Computed properties of CaSnN2 (Pmmn)

This crystal was derived from CaTiN2 (Pmmn) by replacing Ti by Sn.

We optimised the atoms and lattice with plane-wave r2SCAN in VASP, keeping the symmetry. We then ran the hybrid HSE06 (VASP) and RPA@r2SCAN (VASP) on the result. For comparison we relaxed it with PBEsol (VASP).

Computing times, on virtual CPUs of a shared Intel Xeon server
Method | k-points | One run
r2SCAN (VASP) | 9×10×5 | 4.4 min on 2 CPUs
PBEsol (VASP) | 9×10×5 | 3.5 min on 1 CPU
HLE17 (VASP) | 9×10×5 | 8.8 min on 2 CPUs
HSE06 (VASP) | 5×6×3 | 12 min on 16 CPUs
RPA@r2SCAN (VASP) | n/a | 78 min on 16 CPUs
One run is the wall time to compute the 8-atom cell from scratch, at fixed geometry with those k-points, plus any analysis of its bands, orbitals and charges, which differs between methods. The RPA's time for a cell covers about twenty starts of its program, on the primitive cell and several k-meshes, which count as one run.

The RPA's numerical error is about 5 meV per atom in a crystal with a clear gap and 15 in one without, or at times three times that, so it doesn't resolve smaller differences.

Orthorhombic, Pmmn (No. 59, origin choice 1), with a = 3.586 Å, b = 4.129 Å, c = 8.278 Å
N 2a (0, 0, 0.146), 2b (0, 1/2, 0.461)
Ca 2a (0, 0, 0.871)
Sn 2a (0, 0, 0.390)

Sn has 5 N at 2.02 to 2.18 Å.

Property | Method and value
Band gap (eV) | r2SCAN gives 1.21, HSE06 gives 1.81, PBEsol gives 0.77
Formation energy (eV/atom) | r2SCAN gives −0.446, PBEsol gives −0.409, RPA@r2SCAN gives −0.370
Volume per atom (Å³) | r2SCAN gives 15.32, PBEsol gives 15.15
Bulk modulus (GPa) | r2SCAN gives 104, PBEsol gives 100
Harmonic-mean electron mass (m_e) | r2SCAN gives 0.219
Harmonic-mean hole mass (m_e) | r2SCAN gives 0.75
Shear modulus (GPa) | r2SCAN gives 51, PBEsol gives 47
Debye temperature from elasticity (K) | r2SCAN gives 426, PBEsol gives 406
Highest TO phonon at Γ (cm⁻¹) | PBEsol gives 720

In r2SCAN the gap is indirect; the valence edge is mainly N p; the conduction edge is mainly N s, Sn s and N p.

At 0 K, PBEsol finds no imaginary vibration at the zone centre.